Crystal record: MgHg7S6Se2 (P3m1)

This crystal was built from MgZn7S6Se2 (P3m1; itself made from ZnS by substitution) by replacing Zn by Hg.

r2SCAN: meta-GGA DFT (VASP), gave the structure
PBEsol: plane-wave DFT (VASP), relaxed for itself
PET-MAD-S 1.6: machine-learned potential, relaxed for itself

Computing times, on virtual CPUs of a shared Intel Xeon server
Method | k-points | One run
r2SCAN (VASP) | 7×7×1 | not given
r2SCAN (GPAW) | 7×7×1 | 3.2 min on 8 CPUs
PBEsol (VASP) | 7×7×1 | not given
r2SCAN+D4 (VASP) | 7×7×1 | not given
PET-MAD-S 1.6 | n/a | under 1 s on 1 CPU
One run is the wall time to compute the 16-atom cell from scratch, at fixed geometry with those k-points, plus any analysis of its bands, orbitals and charges, which differs between methods.

The formation energy's elemental references include the S8 molecule.

The crystal is trigonal (P3m1). Its primitive cell in fractional coordinates:
a, b, c = 4.219, 4.219, 27.535 Å; α, β, γ = 90°, 90°, 120°
Mg 0 0 0.878
S 0.3333 0.6667 0.5961
S 0 0 0.9668
S 0.6667 0.3333 0.2141
S 0 0 0.3381
S 0.6667 0.3333 0.8553
S 0.3333 0.6667 0.0903
Hg 0.6667 0.3333 0.7623
Hg 0.6667 0.3333 0.1203
Hg 0.3333 0.6667 0.9969
Hg 0 0 0.2442
Hg 0.6667 0.3333 0.3682
Hg 0.3333 0.6667 0.5033
Hg 0 0 0.6268
Se 0.6667 0.3333 0.4657
Se 0 0 0.724

Mg has 4 S at 2.45 to 2.51 Å.

Formation energy (eV/atom): r2SCAN gives −0.377, PBEsol gives −0.326, PET-MAD-S 1.6 gives −0.405
Volume per atom (Å³): r2SCAN gives 26.53, PBEsol gives 25.95, PET-MAD-S 1.6 gives 26.57
Bulk modulus (GPa): PET-MAD-S 1.6 gives 52

It has no band gap in r2SCAN. In GPAW, r2SCAN gives a formation energy of −0.429 eV/atom.

At 0 K, PET-MAD-S 1.6 finds no imaginary vibration in a supercell of 64 atoms.